Magnetic moments of Cs2Co2O3 (Pnma)

The starting structure is that of Cs2Sn2O3 (Pnma), with Sn replaced by Co.

Method
VASP relaxed the atoms and the lattice in PBE+U, with PBE PAW potentials (O, Co, Cs_sv), a 520 eV cutoff, Gaussian smearing of 0.05 eV, U = 3.32 eV on Co d and 2×4×3 k-points along the computed cell's own vectors. r2SCAN was run once at that geometry, with no U, from the same starting spins. The spins are collinear and spin–orbit coupling is left out, so no moment has an orbital part. An atom's moment is the part within a sphere round it, so the atoms' moments needn't add up to the cell's. In a test, such moments on V to Ni lay typically 0.2 to 0.4 μB from measured ordered moments. In a test, a search of spin orders like the one below ended with antiparallel spins for three in four known antiferromagnets, and with parallel ones for seven in eight ferromagnets.

Computing times, on virtual CPUs of a shared Intel Xeon server
Method | k-points | Work | Runs | Total CPU time
PBE+U (VASP) | 2×4×3 | 1 cell of 28 atoms, relaxed | 12 | 22 h
r2SCAN (VASP) | 2×4×3 | 1 cell of 28 atoms, fixed geometry | 1 | 2.1 h
A total includes any relaxation, mostly from another method's geometry, and further runs for band edges, spin states, other properties or references, whose cells and meshes can differ.

The atoms moved far, or the cell changed much in shape, as it relaxed. So its bonds may not be those of the starting structure. The PBE+U formation energy is against the pure elements, each relaxed by the same method but with no U on Co. It includes the fitted corrections of Wang et al. (2021) that the Materials Project uses: −0.687 eV for each O and −1.638 eV for each Co. In a test on known compounds, such values lay typically 0.05 eV per atom from measured enthalpies, and over 0.18 in one case of ten. It doesn't show whether the crystal is stable against other compounds.

Structure
The crystal is orthorhombic (Pnma). Its 28-atom cell in extended XYZ format, in Å:
28
Lattice="12.4329 0 0 0 6.1906 0 0 0 8.4093" pbc="T T T"
O 4.384 0.059 1.452
O 8.049 3.154 6.957
O 1.832 6.132 5.657
O 10.6 3.036 2.752
O 8.049 6.132 6.957
O 4.384 3.036 1.452
O 10.6 0.059 2.752
O 1.832 3.154 5.657
O 1.8 1.548 0.022
O 10.633 4.643 8.387
O 4.416 4.643 4.227
O 8.017 1.548 4.182
Co 1.913 1.548 6.516
Co 10.52 4.643 1.893
Co 4.304 4.643 2.312
Co 8.129 1.548 6.098
Co 3.42 1.548 0.841
Co 9.013 4.643 7.569
Co 2.797 4.643 5.045
Co 9.636 1.548 3.364
Cs 4.767 1.548 4.296
Cs 7.665 4.643 4.114
Cs 1.449 4.643 0.091
Cs 10.984 1.548 8.318
Cs 0.849 1.548 3.161
Cs 11.584 4.643 5.249
Cs 5.367 4.643 7.365
Cs 7.065 1.548 1.044

Spin moments in μB, in the same order of atoms:
PBE+U: 0.04 0.04 0.04 0.04 0.04 0.04 0.04 0.04 −0.07 −0.07 −0.07 −0.07 2.49 2.49 2.49 2.49 −2.50 −2.50 −2.50 −2.50 0.00 0.00 0.00 0.00 0.00 0.00 0.00 0.00
r2SCAN: 0.06 0.06 0.06 0.06 0.06 0.06 0.06 0.06 −0.09 −0.09 −0.09 −0.09 2.40 2.40 2.40 2.40 −2.41 −2.41 −2.41 −2.41 −0.01 −0.01 −0.01 −0.01 0.00 0.00 0.00 0.00

Results
Property | Method and value
Net spin moment of the 28-atom cell | PBE+U gives 0.00 μB, r2SCAN gives 0.00 μB
Formation energy | PBE+U gives −1.393 eV/atom
Volume | PBE+U gives 23.12 Å³ per atom

In PBE+U the state given has antiparallel spins that cancel, and a gap at the computed k-points. Its spins started with sizes of 4 μB on Co. The crystal was first relaxed from a start with parallel spins, and two other patterns of signs were then tried at that geometry. The lower lay 136 meV per atom of Co below the first state, so it was relaxed in its turn and is the one given. The first had parallel spins, with a net moment of 24.00 μB for this cell. An order that wasn't tried may lie lower. The relaxation kept the symmetry of the atoms and their starting spins. Any distortions of under 0.02 Å were then averaged out.